Tetragonal Ti2MoPd from first principles

The starting structure is a calculated one from the Open Quantum Materials Database.

The geometry is from r2SCAN (our DFT code, 500 eV cutoff) under symmetry constraints. Values from the hybrid HSE06 (our DFT code) follow a separate relaxation.

Computing times, on virtual CPUs of a shared Intel Xeon server
Method | k-points | One run
r2SCAN (our DFT code) | 11×11×6 | 33 s on 1 CPU
LAK (VASP) | 11×11×6 | not given
HSE06 (our DFT code) | 9×9×5 | 86 s on 2 CPUs
One run is the wall time to compute the 4-atom cell from scratch, at fixed geometry with those k-points, plus any analysis of its bands, orbitals and charges, which differs between methods.

The plasma energy is the unscreened one, from the bands' slopes on the Fermi surface, which was sampled on a fine grid of its own, and not on the k-mesh. It is not the plasmon's energy, which is shifted by transitions between bands. Among metals that have been measured, Drude fits to optical data mostly come within 10% of such values for simple and noble metals. They are up to about 40% lower for transition metals and their compounds, and lower still for strongly correlated ones. The mean over directions is a root mean square. The resistivity is only the part that phonons cause in a perfect, ordered crystal, by the Boltzmann equation with harmonic phonons and no thermal expansion. In tests, half of 74 compounds measured 1.1 to 2 times r2SCAN's value, or 1.2 to 2.1 times PBEsol's, in part from their defects. A quarter measured more, carbides often several times as much, and a few about a third less than was computed. The mean over directions is the inverse of the mean conductivity, and is near a polycrystal's value. HSE06 tends to make a metal's bands too wide and its moments too large, so a GGA is often nearer to measurement.

The crystal is tetragonal (P4/mmm). Its primitive cell in extended XYZ format, in Å:
4
Lattice="3.1662 0 0 0 3.1662 0 0 0 6.2332" pbc="T T T"
Ti 0 0 1.489
Ti 0 0 4.744
Mo 1.583 1.583 0
Pd 1.583 1.583 3.117

At 0 K, r2SCAN finds no imaginary vibration in a supercell of 128 atoms.

Formation energy (eV/atom): r2SCAN gives −0.441, HSE06 gives −0.467
Volume per atom (Å³): r2SCAN gives 15.62, HSE06 gives 15.57
Resistivity from phonons at 300 K (mean over directions), in μΩ cm: r2SCAN gives 20.8
Drude plasma energy (mean over directions), in eV: r2SCAN gives 4.32

It has no band gap in r2SCAN, and the states at the Fermi level are mainly Ti d and Mo d. It has none in HSE06 either.